Hexagonal BaEuRu4Al6 from first principles

BaEuRu4Al6 was modelled from EuRu2Al3 (P6/mmm; itself made from EuCu2Al3 by substitution) by replacing 50% of the Eu by Y in an ordered pattern, then replacing Y by Ba.

Method
Structure relaxed by PBEsol in the program VASP. Relaxed separately: the machine-learned potential MACE-MPA-0.

Computing times, on virtual CPUs of a shared server
Method | k-points | One run
PBEsol (VASP) | 7×7×4 | 3.5 min on 16 CPUs
MACE-MPA-0 | n/a | under 1 s on 1 CPU
One run is the wall time to compute the 12-atom cell from scratch, at fixed geometry with those k-points, plus any analysis of its bands, orbitals and charges, which differs between methods.

The density of states is a broadened average over interpolated bands, and can be 20% or more from the value at the Fermi level itself. PBEsol: Without U the 4f levels lie too near the Fermi level. The spins were started parallel, and another order may lie lower.

Structure
Hexagonal, P6/mmm (No. 191), with a = 5.640 Å, c = 7.875 Å
Al 6i (0, 1/2, 0.252)
Ru 2c (1/3, 2/3, 0), 2d (1/3, 2/3, 1/2)
Ba 1a (0, 0, 0)
Eu 1b (0, 0, 1/2)

Stability
At 0 K, MACE-MPA-0 finds it unstable, with imaginary vibration at the zone centre (down to 90i cm⁻¹).

Properties
Method | Formation energy (eV/atom) | Spin moment per atom (μB) | Volume per atom (Å³) | Density of states within 0.4 eV of E_F (states/eV per atom)
PBEsol | −0.336 | 0.62 | 18.08 | 1.01
MACE-MPA-0 | −0.364 | n/a | 19.04 | n/a

It has no band gap in PBEsol, and the states at the Fermi level are mainly Ru d and Eu f.